Magnetic moments of Mg2CrIr5B2 (P4/mbm)

The starting structure is Materials Project mp-1189317.

Method
VASP relaxed the atoms and the lattice in PBE, with PBE PAW potentials (B, Mg, Cr_pv, Ir), a 520 eV cutoff, Gaussian smearing of 0.1 eV and 3×3×9 k-points along the computed cell's own vectors. The spins are collinear and spin–orbit coupling is left out, so no moment has an orbital part. An atom's moment is the part within a sphere round it, so the atoms' moments needn't add up to the cell's. In a test, such moments on V to Ni lay typically 0.2 to 0.4 μB from measured ordered moments. In a test, a search of spin orders like the one below ended with antiparallel spins for three in four known antiferromagnets, and with parallel ones for seven in eight ferromagnets.

Computing times, on virtual CPUs of a shared Intel Xeon server
Method | k-points | Work | Runs | Total CPU time
PBE (VASP) | 3×3×9 | 1 cell of 20 atoms, relaxed | 5 | 58 min
A total includes any relaxation, mostly from another method's geometry, and further runs for band edges, spin states, other properties or references, whose cells and meshes can differ.

The PBE formation energy is against the pure elements, each relaxed by the same method, and has no fitted corrections. In a test on known compounds, such values lay typically 0.05 eV per atom from measured enthalpies, and over 0.18 in one case of ten. It doesn't show whether the crystal is stable against other compounds.

Results
Property | Method and value
Net spin moment of the 20-atom cell | PBE gives 0.00 μB
Formation energy | PBE gives −0.409 eV/atom
Volume | PBE gives 13.08 Å³ per atom

In PBE the state given has antiparallel spins that cancel, and no gap or one of under 0.1 eV. Its spins started with sizes of 3 μB on Cr. The crystal was first relaxed from a start with parallel spins, and one other pattern of signs was then tried at that geometry. That lay 10 meV per atom of Cr below the first state, so it was relaxed in its turn and is the one given. The first had parallel spins, with a net moment of 2.89 μB for this cell. So small a difference leaves the true order open. The relaxation kept the symmetry of the atoms and their starting spins. Any distortions of under 0.02 Å were then averaged out.

Structure
The crystal is tetragonal (P4/mbm). Its 20-atom cell in JSON:
{"lattice_angstrom": [[9.461, 0.0, 0.0], [0.0, 9.461, 0.0], [0.0, 0.0, 2.9234]], "species": ["B", "B", "B", "B", "Mg", "Mg", "Mg", "Mg", "Cr", "Cr", "Ir", "Ir", "Ir", "Ir", "Ir", "Ir", "Ir", "Ir", "Ir", "Ir"], "fractional": [[0.6246, 0.1246, 0.0], [0.3754, 0.8754, 0.0], [0.1246, 0.3754, 0.0], [0.8754, 0.6246, 0.0], [0.823, 0.323, 0.0], [0.177, 0.677, 0.0], [0.323, 0.177, 0.0], [0.677, 0.823, 0.0], [0.5, 0.5, 0.0], [0.0, 0.0, 0.0], [0.5, 0.0, 0.5], [0.0, 0.5, 0.5], [0.7142, 0.5707, 0.5], [0.2858, 0.4293, 0.5], [0.2142, 0.9293, 0.5], [0.7858, 0.0707, 0.5], [0.4293, 0.7142, 0.5], [0.5707, 0.2858, 0.5], [0.0707, 0.2142, 0.5], [0.9293, 0.7858, 0.5]]}

Spin moments in μB, in the same order of atoms:
PBE: 0.00 0.00 0.00 0.00 0.00 0.00 0.00 0.00 1.66 −1.66 0.00 0.00 0.00 0.00 0.00 0.00 0.00 0.00 0.00 0.00